Relaxed structures: TaRu3Si2

In TaRu3Si2, every Ta atom was replaced by Nb, Mo or W. Each began in the structure of TaRu3Si2, and the atoms and the lattice relaxed within its symmetry.

TaRu3Si2 (P4/mmm), relaxed in TPSS (VASP):
{"group": "P4/mmm", "cell": {"a": 2.921, "c": 9.495}, "sites": [["Ru", "1d", 0.5, 0.5, 0.5], ["Ru", "2h", 0.5, 0.5, 0.1967], ["Si", "2g", 0, 0, 0.3416], ["Ta", "1a", 0, 0, 0]]}

NbRu3Si2 (P4/mmm), relaxed in TPSS (VASP):
{"group": "P4/mmm", "cell": {"a": 2.924, "c": 9.474}, "sites": [["Nb", "1a", 0, 0, 0], ["Ru", "1d", 0.5, 0.5, 0.5], ["Ru", "2h", 0.5, 0.5, 0.1965], ["Si", "2g", 0, 0, 0.3414]]}

MoRu3Si2 (P4/mmm), relaxed in TPSS (VASP):
{"group": "P4/mmm", "cell": {"a": 2.877, "c": 9.526}, "sites": [["Mo", "1a", 0, 0, 0], ["Ru", "1d", 0.5, 0.5, 0.5], ["Ru", "2h", 0.5, 0.5, 0.1953], ["Si", "2g", 0, 0, 0.3416]]}

WRu3Si2 (P4/mmm), relaxed in TPSS (VASP):
{"group": "P4/mmm", "cell": {"a": 2.873, "c": 9.584}, "sites": [["Ru", "1d", 0.5, 0.5, 0.5], ["Ru", "2h", 0.5, 0.5, 0.1965], ["Si", "2g", 0, 0, 0.3422], ["W", "1a", 0, 0, 0]]}
